Relaxed structures: Al3Cu4

A uniaxial stress strained Al3Cu4 along [001]. Positive strain is tensile. The atoms and the rest of the lattice relaxed, so that the only stress is the imposed one.

Al3Cu4 (I4/mmm), -1% uniaxial strain along [001], relaxed in r2SCAN (VASP):
{"group": "I4/mmm", "cell": {"a": 3.113, "c": 18.444}, "sites": [["Al", "2a", 0, 0, 0], ["Al", "4e", 0, 0, 0.2929], ["Cu", "4e", 0, 0, 0.1429], ["Cu", "4e", 0, 0, 0.4294]]}

Al3Cu4 (I4/mmm), -1% uniaxial strain along [001], relaxed in PBEsol (Quantum ESPRESSO) (doubtful):
{"group": "I4/mmm", "cell": {"a": 3.126, "c": 18.225}, "sites": [["Al", "2a", 0, 0, 0], ["Al", "4e", 0, 0, 0.2931], ["Cu", "4e", 0, 0, 0.1429], ["Cu", "4e", 0, 0, 0.4295]]}

Al3Cu4 (I4/mmm), -0.5% uniaxial strain along [001], relaxed in r2SCAN (VASP):
{"group": "I4/mmm", "cell": {"a": 3.107, "c": 18.538}, "sites": [["Al", "2a", 0, 0, 0], ["Al", "4e", 0, 0, 0.2931], ["Cu", "4e", 0, 0, 0.1428], ["Cu", "4e", 0, 0, 0.4294]]}

Al3Cu4 (I4/mmm), -0.5% uniaxial strain along [001], relaxed in PBEsol (Quantum ESPRESSO) (doubtful):
{"group": "I4/mmm", "cell": {"a": 3.12, "c": 18.317}, "sites": [["Al", "2a", 0, 0, 0], ["Al", "4e", 0, 0, 0.2932], ["Cu", "4e", 0, 0, 0.1428], ["Cu", "4e", 0, 0, 0.4295]]}

Al3Cu4 (I4/mmm), +0.5% uniaxial strain along [001], relaxed in r2SCAN (VASP):
{"group": "I4/mmm", "cell": {"a": 3.094, "c": 18.724}, "sites": [["Al", "2a", 0, 0, 0], ["Al", "4e", 0, 0, 0.2933], ["Cu", "4e", 0, 0, 0.1424], ["Cu", "4e", 0, 0, 0.4295]]}

Al3Cu4 (I4/mmm), +0.5% uniaxial strain along [001], relaxed in PBEsol (Quantum ESPRESSO) (doubtful):
{"group": "I4/mmm", "cell": {"a": 3.108, "c": 18.501}, "sites": [["Al", "2a", 0, 0, 0], ["Al", "4e", 0, 0, 0.2935], ["Cu", "4e", 0, 0, 0.1425], ["Cu", "4e", 0, 0, 0.4296]]}

Al3Cu4 (I4/mmm), +1% uniaxial strain along [001], relaxed in r2SCAN (VASP):
{"group": "I4/mmm", "cell": {"a": 3.088, "c": 18.817}, "sites": [["Al", "2a", 0, 0, 0], ["Al", "4e", 0, 0, 0.2935], ["Cu", "4e", 0, 0, 0.1422], ["Cu", "4e", 0, 0, 0.4295]]}

Al3Cu4 (I4/mmm), +1% uniaxial strain along [001], relaxed in PBEsol (Quantum ESPRESSO) (doubtful):
{"group": "I4/mmm", "cell": {"a": 3.099, "c": 18.593}, "sites": [["Al", "2a", 0, 0, 0], ["Al", "4e", 0, 0, 0.2937], ["Cu", "4e", 0, 0, 0.1423], ["Cu", "4e", 0, 0, 0.4296]]}

Al3Cu4 (I4/mmm), +1% uniaxial strain along [001], other dimensions held, relaxed in r2SCAN (VASP):
{"group": "I4/mmm", "cell": {"a": 3.1, "c": 18.817}, "sites": [["Al", "2a", 0, 0, 0], ["Al", "4e", 0, 0, 0.2935], ["Cu", "4e", 0, 0, 0.1422], ["Cu", "4e", 0, 0, 0.4295]]}

Al3Cu4 (I4/mmm), +1% uniaxial strain along [001], other dimensions held, relaxed in PBEsol (Quantum ESPRESSO) (doubtful):
{"group": "I4/mmm", "cell": {"a": 3.116, "c": 18.593}, "sites": [["Al", "2a", 0, 0, 0], ["Al", "4e", 0, 0, 0.2937], ["Cu", "4e", 0, 0, 0.1423], ["Cu", "4e", 0, 0, 0.4296]]}
